Relaxed structures: TaNb3AsP3

One point defect at a time was put into TaNb3AsP3: As-on-P antisite (site 6 of 6); As-on-Nb antisite (site 1 of 6). The perfect cell has 32 atoms. Its lattice was held, and the atoms relaxed.

TaNb3AsP3 (Cm), relaxed in r2SCAN:
{"group": "Cm", "cell": {"a": 15.305, "b": 3.371, "c": 12.001, "beta": 122.57}, "sites": [["As", "2a", 0.0206, 0.5, 0.4374], ["As", "2a", 0.021, 0, 0.9384], ["Nb", "2a", 0.0631, 0.5, 0.8088], ["Nb", "2a", 0.0636, 0, 0.3087], ["Nb", "2a", 0.1279, 0, 0.6298], ["Nb", "2a", 0.3125, 0.5, 0.0631], ["Nb", "2a", 0.3709, 0, 0.8727], ["Nb", "2a", 0.371, 0.5, 0.3732], ["P", "2a", 0.2084, 0, 0.877], ["P", "2a", 0.2088, 0.5, 0.3777], ["P", "2a", 0.2704, 0, 0.1884], ["P", "2a", 0.2708, 0.5, 0.6874], ["P", "2a", 0.4575, 0.5, 0.6236], ["P", "2a", 0.4579, 0, 0.1235], ["Ta", "2a", 0.1283, 0.5, 0.1312], ["Ta", "2a", 0.3128, 0, 0.5632]]}

TaNb3AsP3 (Cm), relaxed in PBEsol:
{"group": "Cm", "cell": {"a": 15.153, "b": 3.354, "c": 11.85, "beta": 122.25}, "sites": [["As", "2a", 0.0206, 0, 0.9382], ["As", "2a", 0.0206, 0.5, 0.4378], ["Nb", "2a", 0.0632, 0.5, 0.8085], ["Nb", "2a", 0.0636, 0, 0.3085], ["Nb", "2a", 0.1281, 0, 0.6297], ["Nb", "2a", 0.3126, 0.5, 0.0629], ["Nb", "2a", 0.3709, 0, 0.8726], ["Nb", "2a", 0.3711, 0.5, 0.3729], ["P", "2a", 0.2082, 0, 0.8774], ["P", "2a", 0.2085, 0.5, 0.3778], ["P", "2a", 0.2707, 0.5, 0.6879], ["P", "2a", 0.2707, 0, 0.1886], ["P", "2a", 0.4578, 0.5, 0.6239], ["P", "2a", 0.4578, 0, 0.1237], ["Ta", "2a", 0.1284, 0.5, 0.1307], ["Ta", "2a", 0.3129, 0, 0.563]]}

TaNb3AsP3 (Cm), relaxed in r2SCAN+SOC:
{"group": "Cm", "cell": {"a": 15.305, "b": 3.37, "c": 12.001, "beta": 122.58}, "sites": [["As", "2a", 0.0206, 0.5, 0.4374], ["As", "2a", 0.021, 0, 0.9384], ["Nb", "2a", 0.0631, 0.5, 0.8088], ["Nb", "2a", 0.0636, 0, 0.3087], ["Nb", "2a", 0.1279, 0, 0.6298], ["Nb", "2a", 0.3125, 0.5, 0.0632], ["Nb", "2a", 0.3709, 0, 0.8727], ["Nb", "2a", 0.3709, 0.5, 0.3731], ["P", "2a", 0.2084, 0, 0.877], ["P", "2a", 0.2088, 0.5, 0.3776], ["P", "2a", 0.2704, 0, 0.1884], ["P", "2a", 0.2708, 0.5, 0.6874], ["P", "2a", 0.4575, 0.5, 0.6236], ["P", "2a", 0.458, 0, 0.1235], ["Ta", "2a", 0.1283, 0.5, 0.1313], ["Ta", "2a", 0.3128, 0, 0.5631]]}

A neutral As-on-P antisite (site 6 of 6) in TaNb3AsP3 (Cm), 32-atom cell, relaxed in r2SCAN:
32
Lattice="0 -6.7418 0 7.6525 -1.6854 -0.0036 1.196 1.6854 10.1127" pbc="T T T"
As 6.933 -5.063 0.631
As 6.933 -1.679 0.63
P 3.67 -5.057 1.241
P 3.668 -1.685 1.242
Nb 1.156 -5.058 1.287
Nb 1.153 -1.684 1.283
Nb 5.446 -6.743 1.933
Nb 5.448 -3.37 1.931
P 1.5 -3.37 3.145
P 1.484 -0.001 3.156
Nb 3.299 -5.061 3.737
Nb 3.303 -1.681 3.741
P 5.858 -5.057 3.798
P 5.869 -1.685 3.806
Ta 7.687 -6.714 4.377
Ta 7.686 -3.399 4.376
As 3.711 -3.377 5.674
As 3.697 0.006 5.691
Nb 5.586 -5.058 6.337
P 8.103 -5.056 6.28
Nb 5.543 -1.684 6.338
As 8.1 -1.686 6.284
Nb 2.247 -5.03 7.009
Nb 2.25 -1.712 7.007
P 5.927 -3.37 8.208
P 5.928 0 8.209
Ta 7.734 -5.056 8.783
Ta 7.728 -1.686 8.826
P 2.643 -3.371 8.877
P 2.636 0 8.866
Nb 4.476 -5.058 9.475
Nb 4.475 -1.684 9.476

A neutral As-on-P antisite (site 6 of 6) in TaNb3AsP3 (Cm), 32-atom cell, relaxed in PBEsol:
32
Lattice="0 -6.708 0 7.5764 -1.677 0.0244 1.2211 1.677 10.0262" pbc="T T T"
As 6.872 -5.037 0.654
As 6.871 -1.67 0.652
P 3.644 -5.032 1.239
P 3.641 -1.676 1.241
Nb 1.149 -5.033 1.281
Nb 1.146 -1.676 1.277
Nb 5.396 -6.709 1.939
Nb 5.398 -3.353 1.937
P 1.502 -3.353 3.118
P 1.484 -0.001 3.13
Nb 3.276 -5.036 3.717
Nb 3.281 -1.672 3.721
P 5.809 -5.031 3.783
P 5.822 -1.676 3.791
Ta 7.623 -6.68 4.366
Ta 7.622 -3.383 4.366
As 3.699 -3.36 5.631
As 3.684 0.007 5.65
Nb 5.552 -5.032 6.303
P 8.051 -5.031 6.252
Nb 5.509 -1.676 6.304
As 8.049 -1.677 6.254
Nb 2.25 -5.004 6.957
Nb 2.252 -1.704 6.955
P 5.894 -3.353 8.154
P 5.896 -0.001 8.155
Ta 7.685 -5.03 8.737
P 2.652 -3.354 8.806
Ta 7.68 -1.678 8.78
P 2.646 0 8.793
Nb 4.463 -5.032 9.408
Nb 4.462 -1.676 9.41

A neutral As-on-P antisite (site 6 of 6) in TaNb3AsP3 (Cm), 32-atom cell, relaxed in r2SCAN+SOC:
32
Lattice="0 -6.7404 0 7.6524 -1.6851 -0.0039 1.1956 1.6851 10.1125" pbc="T T T"
As 6.933 -5.061 0.63
As 6.933 -1.679 0.629
P 3.67 -5.056 1.24
P 3.668 -1.684 1.242
Nb 1.156 -5.057 1.287
Nb 1.153 -1.684 1.283
Nb 5.446 -6.742 1.933
Nb 5.448 -3.369 1.93
P 1.5 -3.369 3.146
P 1.483 -0.001 3.157
Nb 3.299 -5.06 3.737
Nb 3.303 -1.681 3.74
P 5.858 -5.056 3.798
P 5.869 -1.685 3.806
Ta 7.686 -6.712 4.376
Ta 7.686 -3.399 4.376
As 3.711 -3.376 5.674
As 3.697 0.006 5.691
Nb 5.586 -5.057 6.337
P 8.103 -5.055 6.28
Nb 5.543 -1.684 6.338
As 8.1 -1.686 6.283
Nb 2.247 -5.028 7.009
Nb 2.249 -1.712 7.007
P 5.927 -3.37 8.208
P 5.928 0 8.209
Ta 7.734 -5.055 8.782
Ta 7.727 -1.686 8.825
P 2.642 -3.37 8.877
P 2.635 0 8.866
Nb 4.476 -5.056 9.475
Nb 4.475 -1.684 9.476

A neutral As-on-Nb antisite (site 1 of 6) in TaNb3AsP3 (Cm), 32-atom cell, relaxed in r2SCAN:
32
Lattice="0 -6.7418 0 7.6525 -1.6854 -0.0036 1.196 1.6854 10.1127" pbc="T T T"
As 6.956 -5.053 0.601
As 6.949 -1.68 0.602
Nb 1.166 -5.053 1.243
P 3.664 -5.045 1.216
Nb 1.177 -1.681 1.24
P 3.716 -1.68 1.265
Nb 5.489 -6.744 1.915
Nb 5.485 -3.358 1.91
P 1.429 -3.299 3.106
P 1.36 -0.073 3.106
Nb 3.283 -1.666 3.744
P 5.867 -5.055 3.842
P 5.837 -1.686 3.771
As 2.797 -5.145 4.02
Ta 7.687 -6.726 4.398
Ta 7.671 -3.391 4.421
As 3.77 -3.335 5.694
As 3.772 -0.039 5.749
Nb 5.628 -5.054 6.35
P 8.117 -5.064 6.29
Nb 5.622 -1.685 6.344
P 8.118 -1.677 6.296
Nb 2.257 -5.053 6.966
Nb 2.242 -1.69 6.989
P 5.965 -3.365 8.205
P 5.954 0.002 8.214
Ta 7.765 -5.055 8.776
P 2.675 -3.37 8.842
Ta 7.768 -1.679 8.775
P 2.669 0.005 8.836
Nb 4.509 -5.038 9.464
Nb 4.513 -1.693 9.466

A neutral As-on-Nb antisite (site 1 of 6) in TaNb3AsP3 (Cm), 32-atom cell, relaxed in PBEsol:
32
Lattice="0 -6.708 0 7.5764 -1.677 0.0244 1.2211 1.677 10.0262" pbc="T T T"
As 6.886 -5.028 0.625
As 6.882 -1.675 0.623
Nb 1.151 -5.029 1.242
P 3.638 -5.022 1.241
Nb 1.165 -1.674 1.233
P 3.686 -1.675 1.262
Nb 5.437 -6.714 1.924
Nb 5.434 -3.341 1.922
P 1.416 -3.284 3.076
P 1.362 -0.072 3.076
Nb 3.258 -1.661 3.723
P 5.795 -5.032 3.831
P 5.793 -1.677 3.765
As 2.841 -5.097 3.928
Ta 7.623 -6.693 4.385
Ta 7.604 -3.371 4.414
As 3.759 -3.325 5.654
As 3.762 -0.032 5.696
Nb 5.591 -5.03 6.324
P 8.066 -5.043 6.26
Nb 5.586 -1.677 6.315
P 8.068 -1.664 6.261
Nb 2.263 -5.027 6.916
Nb 2.245 -1.681 6.933
P 5.932 -3.348 8.159
P 5.92 0 8.166
Ta 7.718 -5.03 8.73
Ta 7.721 -1.672 8.727
P 2.685 -3.353 8.772
P 2.683 0.004 8.763
Nb 4.493 -5.015 9.407
Nb 4.496 -1.684 9.408

A neutral As-on-Nb antisite (site 1 of 6) in TaNb3AsP3 (Cm), 32-atom cell, relaxed in r2SCAN+SOC:
32
Lattice="0 -6.7404 0 7.6524 -1.6851 -0.0039 1.1956 1.6851 10.1125" pbc="T T T"
As 6.955 -5.052 0.6
As 6.949 -1.68 0.601
Nb 1.166 -5.052 1.243
P 3.664 -5.044 1.216
Nb 1.177 -1.681 1.24
P 3.716 -1.68 1.265
Nb 5.489 -6.742 1.914
Nb 5.485 -3.357 1.91
P 1.428 -3.298 3.106
P 1.358 -0.073 3.106
Nb 3.282 -1.665 3.744
P 5.867 -5.054 3.842
P 5.837 -1.686 3.771
As 2.796 -5.145 4.02
Ta 7.686 -6.725 4.398
Ta 7.671 -3.39 4.421
As 3.77 -3.335 5.693
As 3.773 -0.039 5.749
Nb 5.628 -5.053 6.349
P 8.117 -5.063 6.289
Nb 5.622 -1.685 6.343
P 8.118 -1.677 6.295
Nb 2.257 -5.052 6.965
Nb 2.242 -1.69 6.989
P 5.965 -3.364 8.204
P 5.954 0.002 8.214
Ta 7.765 -5.054 8.775
P 2.675 -3.37 8.841
Ta 7.767 -1.679 8.774
P 2.668 0.005 8.836
Nb 4.509 -5.037 9.464
Nb 4.513 -1.692 9.466
